Relaxed structures: Bi3Se2S2

In Bi3Se2S2, every Bi atom was replaced by P, As, Mo or Sb. Each began in the structure of Bi3Se2S2, and the atoms and the lattice relaxed within its symmetry.

Bi3Se2S2 (C2/m), relaxed in PBEsol (VASP):
{"group": "C2/m", "cell": {"a": 15.093, "b": 4.374, "c": 6.9, "beta": 115.76}, "sites": [["Bi", "2a", 0, 0, 0], ["Bi", "4i", 0.2336, 0.5, 0.7491], ["S", "4i", 0.1354, 0, 0.8174], ["Se", "4i", 0.1283, 0.5, 0.2676]]}

P3Se2S2 (C2/m), unstable to distortion according to a learned potential, relaxed in PBEsol (VASP):
{"group": "C2/m", "cell": {"a": 14.546, "b": 3.425, "c": 6.191, "beta": 108.93}, "sites": [["P", "2a", 0, 0, 0], ["P", "4i", 0.242, 0, 0.2728], ["S", "4i", 0.1555, 0, 0.5031], ["Se", "4i", 0.1238, 0.5, 0.992]]}

As3Se2S2 (C2/m), unstable to distortion according to a learned potential, relaxed in PBEsol (VASP):
{"group": "C2/m", "cell": {"a": 14.98, "b": 3.599, "c": 6.527, "beta": 114.56}, "sites": [["As", "2a", 0, 0, 0], ["As", "4i", 0.2475, 0, 0.2702], ["S", "4i", 0.146, 0, 0.4687], ["Se", "4i", 0.1198, 0.5, 0.9581]]}

Mo3Se2S2 (C2/m), relaxed in PBEsol (VASP):
{"group": "C2/m", "cell": {"a": 13.323, "b": 3.204, "c": 6.187, "beta": 116.02}, "sites": [["Mo", "2a", 0, 0, 0], ["Mo", "4i", 0.2416, 0.5, 0.6763], ["S", "4i", 0.1079, 0, 0.4306], ["Se", "4i", 0.1388, 0.5, 0.9612]]}

Sb3Se2S2 (C2/m), unstable to distortion according to a learned potential, relaxed in PBEsol (VASP):
{"group": "C2/m", "cell": {"a": 15.851, "b": 3.875, "c": 6.865, "beta": 113.97}, "sites": [["S", "4i", 0.1455, 0, 0.837], ["Sb", "2a", 0, 0, 0], ["Sb", "4i", 0.2479, 0.5, 0.7585], ["Se", "4i", 0.1173, 0.5, 0.2836]]}

Mo3Se2S2 (C2/m), held on the lattice of Bi3Se2S2, spin-polarized, relaxed in r2SCAN (VASP):
{"group": "C2/m", "cell": {"a": 15.141, "b": 4.437, "c": 6.961, "beta": 115.89}, "sites": [["Mo", "2a", 0, 0, 0], ["Mo", "4i", 0.2367, 0.5, 0.758], ["S", "4i", 0.1492, 0, 0.8599], ["Se", "4i", 0.1574, 0.5, 0.3032]]}

Mo3Se2S2 (C2/m), held on the lattice of Bi3Se2S2, spin-polarized, relaxed in PBEsol (VASP):
{"group": "C2/m", "cell": {"a": 15.094, "b": 4.374, "c": 6.9, "beta": 115.74}, "sites": [["Mo", "2a", 0, 0, 0], ["Mo", "4i", 0.2373, 0.5, 0.7599], ["S", "4i", 0.1496, 0, 0.8625], ["Se", "4i", 0.1628, 0.5, 0.3077]]}
